Relaxed structures: Mg6SiO8

One point defect at a time was put into Mg6SiO8: O vacancy (6-fold site); Mg vacancy; Si-on-Mg antisite. The perfect cell has 60 atoms. Its lattice was held, and the atoms relaxed.

A neutral O vacancy (6-fold site) in Mg6SiO8 (Fm-3m), 60-atom cell, relaxed in r2SCAN:
{"group": "P-43m", "cell": {"a": 8.307}, "sites": [["Mg", "6f", 0, 0, 0.2499], ["Mg", "6g", 0.2495, 0.5, 0.5], ["Mg", "12h", 0, 0.2498, 0.5], ["O", "1a", 0, 0, 0], ["O", "3c", 0, 0.5, 0.5], ["O", "3d", 0, 0, 0.5], ["O", "12i", 0.0309, 0.2498, 0.7502], ["O", "12i", 0.2495, 0.2495, 0.5317], ["Si", "4e", 0.2497, 0.2497, 0.7503]]}

A neutral O vacancy (6-fold site) in Mg6SiO8 (Fm-3m), 60-atom cell, relaxed in PBEsol:
{"group": "P-43m", "cell": {"a": 8.328}, "sites": [["Mg", "6f", 0, 0, 0.2499], ["Mg", "6g", 0.2496, 0.5, 0.5], ["Mg", "12h", 0, 0.2498, 0.5], ["O", "1a", 0, 0, 0], ["O", "3c", 0, 0.5, 0.5], ["O", "3d", 0, 0, 0.5], ["O", "12i", 0.0308, 0.2498, 0.7502], ["O", "12i", 0.2495, 0.2495, 0.5315], ["Si", "4e", 0.2496, 0.2496, 0.7504]]}

A neutral Mg vacancy in Mg6SiO8 (Fm-3m), 60-atom cell, spin-polarized, relaxed in r2SCAN:
{"group": "Cmmm", "cell": {"a": 11.748, "b": 11.748, "c": 8.307}, "sites": [["Mg", "2b", 0, 0.5, 0], ["Mg", "2c", 0, 0.5, 0.5], ["Mg", "2d", 0, 0, 0.5], ["Mg", "4e", 0.25, 0.25, 0], ["Mg", "4f", 0.25, 0.25, 0.5], ["Mg", "16r", 0.1222, 0.1217, 0.2446], ["Mg", "16r", 0.1252, 0.3743, 0.2516], ["O", "4k", 0, 0, 0.2613], ["O", "4l", 0, 0.5, 0.2495], ["O", "8m", 0.25, 0.25, 0.2487], ["O", "8n", 0, 0.2512, 0.2187], ["O", "8o", 0.2499, 0.5, 0.2802], ["O", "8p", 0.1099, 0.3605, 0], ["O", "8p", 0.11, 0.1481, 0], ["O", "8q", 0.1403, 0.3908, 0.5], ["O", "8q", 0.1419, 0.1095, 0.5], ["Si", "4h", 0.2495, 0, 0.5], ["Si", "4i", 0, 0.2507, 0]]}

A neutral Mg vacancy in Mg6SiO8 (Fm-3m), 60-atom cell, spin-polarized, relaxed in PBEsol:
{"group": "Cmmm", "cell": {"a": 11.778, "b": 11.778, "c": 8.328}, "sites": [["Mg", "2b", 0, 0.5, 0], ["Mg", "2c", 0, 0.5, 0.5], ["Mg", "2d", 0, 0, 0.5], ["Mg", "4e", 0.25, 0.25, 0], ["Mg", "4f", 0.25, 0.25, 0.5], ["Mg", "16r", 0.1223, 0.1217, 0.2432], ["Mg", "16r", 0.1252, 0.3743, 0.2512], ["O", "4k", 0, 0, 0.2613], ["O", "4l", 0, 0.5, 0.25], ["O", "8m", 0.25, 0.25, 0.2495], ["O", "8n", 0, 0.2512, 0.2192], ["O", "8o", 0.2499, 0, 0.2801], ["O", "8p", 0.1099, 0.3612, 0], ["O", "8p", 0.1108, 0.1485, 0], ["O", "8q", 0.1404, 0.3908, 0.5], ["O", "8q", 0.1419, 0.1093, 0.5], ["Si", "4h", 0.2496, 0, 0.5], ["Si", "4i", 0, 0.2502, 0]]}

A neutral Si-on-Mg antisite in Mg6SiO8 (Fm-3m), 60-atom cell, relaxed in r2SCAN:
60
Lattice="0 0 -8.3073 0 -8.3073 0 -8.3073 0 0" pbc="T T T"
O -4.106 -5.966 -8.304
O -5.964 -4.167 -8.302
O -2.318 -4.147 -8.298
Mg -6.303 -6.227 -8.248
O -0.014 -0.184 -6.573
O -4.13 -4.127 -6.492
Mg -4.084 -6.25 -6.254
Mg -8.3 -2.118 -6.279
Mg -4.165 -2.032 -6.255
Mg -6.303 -8.245 -6.231
O -5.992 -6.199 -6.203
O -2.017 -6.148 -6.151
Mg -6.159 -4.178 -6.22
Mg -2.156 -4.076 -6.204
O -6.232 -2.105 -6.233
O -2.081 -2.081 -6.228
Mg -2.008 -0.027 -6.224
O -4.106 -8.3 -5.969
Si -0.133 -6.02 -6.024
O -0.07 -4.172 -5.916
O -5.964 -8.298 -4.17
Si -4.144 -8.305 -4.163
O -2.318 -8.294 -4.151
Mg -6.159 -6.216 -4.181
O -0.07 -5.912 -4.176
O -6.53 -4.149 -4.152
O -0.006 -2.319 -4.154
Mg -6.223 -2.061 -4.167
O -4.152 -1.811 -4.165
O -4.13 -6.488 -4.131
Mg -2.156 -6.201 -4.079
O -1.838 -4.115 -4.119
Si -0.024 -4.069 -4.073
Mg -2.09 -2.049 -4.146
O -0.006 -4.15 -2.322
O -4.154 -0.007 -2.343
Mg -8.3 -6.275 -2.122
O -6.232 -6.229 -2.109
O -2.081 -6.225 -2.084
Mg -6.223 -4.163 -2.064
Mg -2.09 -4.142 -2.052
Mg -8.306 -2.073 -2.077
O -6.22 -2.091 -2.095
Mg -4.159 -2.079 -2.082
O -2.091 -2.08 -2.083
Mg -6.231 -0.004 -2.085
Mg -2.079 -0.01 -2.075
Mg -4.165 -6.251 -2.036
O -0.003 -0.06 -1.886
O -4.152 -4.161 -1.815
O -0.014 -6.569 -0.187
O -0.003 -1.882 -0.064
Mg -2.008 -6.22 -0.03
Si -4.144 -4.16 -0.001
O -4.154 -2.34 -0.011
Mg -6.231 -2.081 -0.008
Mg -2.079 -2.071 -0.013
O -6.487 -0.015 -0.018
O -1.836 -0.009 -0.012
Si -0.002 -0.026 -0.029

A neutral Si-on-Mg antisite in Mg6SiO8 (Fm-3m), 60-atom cell, relaxed in PBEsol:
60
Lattice="0 0 -8.328 0 -8.328 0 -8.328 0 0" pbc="T T T"
Mg -6.3 -6.242 -8.29
O -4.135 -5.982 -8.326
O -5.984 -4.171 -8.323
O -2.328 -4.16 -8.321
O -0.01 -0.157 -6.575
O -4.148 -4.139 -6.506
Mg -4.12 -6.26 -6.263
Mg -8.323 -2.113 -6.286
Mg -4.17 -2.045 -6.266
Mg -6.3 -8.286 -6.246
O -6.064 -6.212 -6.215
O -2.073 -6.185 -6.188
Mg -6.185 -4.171 -6.235
Mg -2.147 -4.108 -6.226
O -6.246 -2.101 -6.247
O -2.085 -2.088 -6.245
Mg -2.028 -0.013 -6.242
Si -0.08 -6.079 -6.082
O -4.135 -8.322 -5.986
O -0.04 -4.177 -5.942
O -5.984 -8.319 -4.175
Si -4.158 -8.326 -4.171
O -2.328 -8.318 -4.164
Mg -6.185 -6.231 -4.174
O -0.04 -5.938 -4.18
O -6.531 -4.155 -4.158
O -0.003 -2.324 -4.164
Mg -6.238 -2.066 -4.172
Mg -2.092 -2.06 -4.16
O -4.163 -1.818 -4.173
O -4.148 -6.503 -4.143
Mg -2.147 -6.223 -4.112
O -1.831 -4.137 -4.14
Si -0.014 -4.092 -4.095
O -0.003 -4.161 -2.327
O -4.163 -0.006 -2.346
Mg -8.323 -6.282 -2.117
O -6.246 -6.244 -2.104
O -2.085 -6.241 -2.091
Mg -6.238 -4.168 -2.069
Mg -2.092 -4.156 -2.063
Mg -8.327 -2.079 -2.083
O -6.237 -2.092 -2.095
Mg -4.167 -2.083 -2.087
O -2.093 -2.086 -2.089
Mg -6.246 -0.004 -2.087
Mg -2.083 -0.007 -2.082
Mg -4.17 -6.262 -2.048
O -0.002 -0.051 -1.88
O -4.163 -4.169 -1.822
O -0.01 -6.571 -0.161
O -0.002 -1.877 -0.055
Mg -2.028 -6.238 -0.017
Si -4.158 -4.167 -0.001
O -4.163 -2.342 -0.009
Mg -6.246 -2.084 -0.007
Mg -2.083 -2.078 -0.011
O -6.5 -0.011 -0.014
O -1.838 -0.008 -0.011
Si -0.002 -0.024 -0.027
